Computed properties of NaUN4 (R-3m)

This crystal was derived from NaUO4 (R-3m) by replacing O by N.

We optimised the atoms and lattice with plane-wave PBEsol in VASP, keeping the symmetry. For comparison we relaxed it with the hybrid HSE06 (our DFT code), r2SCAN (our DFT code) and MS-PBEl (VASP).

Computing times, on virtual CPUs of a shared AMD EPYC server
Method | k-points | One run
PBEsol (VASP) | 11×11×11 | not given
r2SCAN (our DFT code) | 11×11×11 | 29 s on 1 CPU
MS-PBEl (VASP) | 11×11×11 | not given
HSE06 (our DFT code) | 9×9×9 | 2.3 min on 6 CPUs
One run is the wall time to compute the 6-atom cell from scratch, at fixed geometry with those k-points, plus any analysis of its bands, orbitals and charges, which differs between methods.

A machine-learned potential finds that this structure, once disturbed, distorts and gains at least 819 meV per atom. Spin-orbit coupling is left out of the properties listed below, though it is strong in a 5f shell. Spin-orbit coupling splits 5f bands by about 1 eV, so the gaps, masses and densities of states of a method without it are rough. HSE06 tends to make a metal's bands too wide and its moments too large, so a GGA is often nearer to measurement. MS-PBEl is a meta-GGA “made simple”, meant for molecules on metals. The density of states is a broadened average over interpolated bands, and can be 20% or more from the value at the Fermi level itself.

The crystal is trigonal, R-3m (No. 166, hexagonal axes), with a = 3.863 Å, c = 18.005 Å. Its sites are N 6c (0, 0, 0.1035), 6c (0, 0, 0.3351); Na 3b (0, 0, 1/2); U 3a (0, 0, 0).

At 0 K, PBEsol finds no imaginary vibration at the zone centre, though PBEsol in our DFT code finds it unstable against strain. In PBEsol it is unstable against its elements.

Method | Formation energy (eV/atom) | Volume per atom (Å³) | Density of states at E_F (states/eV per atom) | Highest phonon at Γ (cm⁻¹)
PBEsol | 0.384 | 12.93 | 0.70 | 769
HSE06 | 0.757 | 13.20 | 0.46 | n/a
r2SCAN | 0.459 | 13.18 | 0.68 | n/a
MS-PBEl | 0.645 | 13.49 | 0.68 | n/a

It has no band gap in PBEsol, and the states at the Fermi level are mainly N p and U f. It has none in HSE06 either. In our DFT code, PBEsol gives a formation energy of 0.444 eV/atom. The machine-learned potential SevenNet-l3i5 has no result, as it relaxes the crystal to another structure.